Relaxed structures: LuPd3Au

The Au and Pd atoms of LuPd3Au were arranged in different patterns on the sites that they share. All patterns used one cell of 10 atoms with 8 of these sites, and the atoms and the lattice relaxed.

LuPd3Au (P1), relaxed in r2SCAN:
10
Lattice="-3.1695 3.2163 2.056 3.2193 3.267 2.0548 -3.1679 3.2124 -6.1596" pbc="T T T"
Pd -2.537 5.176 -4.105
Lu -3.188 3.253 -2.052
Au -0.553 4.488 -2.052
Pd -4.413 5.825 -2.05
Pd -1.882 7.075 -2.05
Lu -0.019 0.039 0
Pd -1.244 2.611 0.002
Pd 1.287 3.86 0.002
Pd -2.538 5.178 0.003
Au -0.554 4.49 2.056

LuPd3Au (P1), relaxed in PBEsol:
10
Lattice="-3.1407 3.1873 2.0413 3.1909 3.2378 2.041 -3.1404 3.1834 -6.1172" pbc="T T T"
Pd -2.518 5.131 -4.077
Lu -3.158 3.221 -2.038
Au -0.547 4.448 -2.038
Pd -4.37 5.778 -2.037
Pd -1.868 7.007 -2.036
Lu -0.018 0.036 0
Pd -1.229 2.593 0.001
Pd 1.273 3.822 0.002
Pd -2.518 5.133 0.003
Au -0.547 4.45 2.042

LuPd3Au (P1), P1 order with 44% unlike pairs, relaxed in PBEsol:
10
Lattice="-3.2195 3.1638 2.0432 3.155 3.2184 2.0358 -3.2101 3.164 -6.115" pbc="T T T"
Pd -2.632 5.126 -4.091
Lu -3.218 3.195 -2.038
Pd -0.661 4.483 -2.026
Au -4.484 5.77 -2.024
Pd -2.013 7.017 -2.011
Pd -1.307 2.623 -0.007
Pd 1.196 3.829 -0.025
Pd -2.651 5.15 0.019
Lu 3.072 3.282 2.042
Au -0.644 4.45 2.019

LuPd3Au (P1), P1 order with 39% unlike pairs, relaxed in r2SCAN:
10
Lattice="-3.2362 3.1878 2.0537 3.1955 3.261 2.0564 -3.2396 3.1825 -6.1583" pbc="T T T"
Pd -2.657 5.181 -4.114
Lu -0.084 6.435 -4.034
Lu -3.283 3.279 -2.112
Pd -0.642 4.503 -2.049
Pd -4.534 5.823 -2.033
Pd -2.038 7.043 -2.047
Au -1.278 2.631 -0.025
Pd 1.24 3.918 -0.004
Pd -2.635 5.182 0.008
Au -0.675 4.519 2.062

LuPd3Au (P1), P1 order with 39% unlike pairs, relaxed in PBEsol:
10
Lattice="-3.2088 3.1602 2.0392 3.1664 3.2308 2.0416 -3.2117 3.1543 -6.1131" pbc="T T T"
Pd -2.637 5.136 -4.082
Lu -0.085 6.381 -4.008
Lu -3.253 3.246 -2.094
Pd -0.635 4.459 -2.034
Pd -4.495 5.775 -2.018
Pd -2.024 6.979 -2.03
Au -1.268 2.613 -0.022
Pd 1.226 3.877 -0.003
Pd -2.62 5.139 0.008
Au -0.664 4.478 2.046

LuPd3Au (P-1), relaxed in PBEsol:
{"group": "P-1", "cell": {"a": 4.923, "b": 4.977, "c": 7.576, "alpha": 108.69, "beta": 101.52, "gamma": 100.57}, "sites": [["Au", "2i", 0.31, 0.1042, 0.5998], ["Lu", "1e", 0.5, 0.5, 0], ["Lu", "1g", 0, 0.5, 0.5], ["Pd", "2i", 0.0982, 0.7079, 0.1996], ["Pd", "2i", 0.1913, 0.8989, 0.9022], ["Pd", "2i", 0.3965, 0.2886, 0.2934]]}
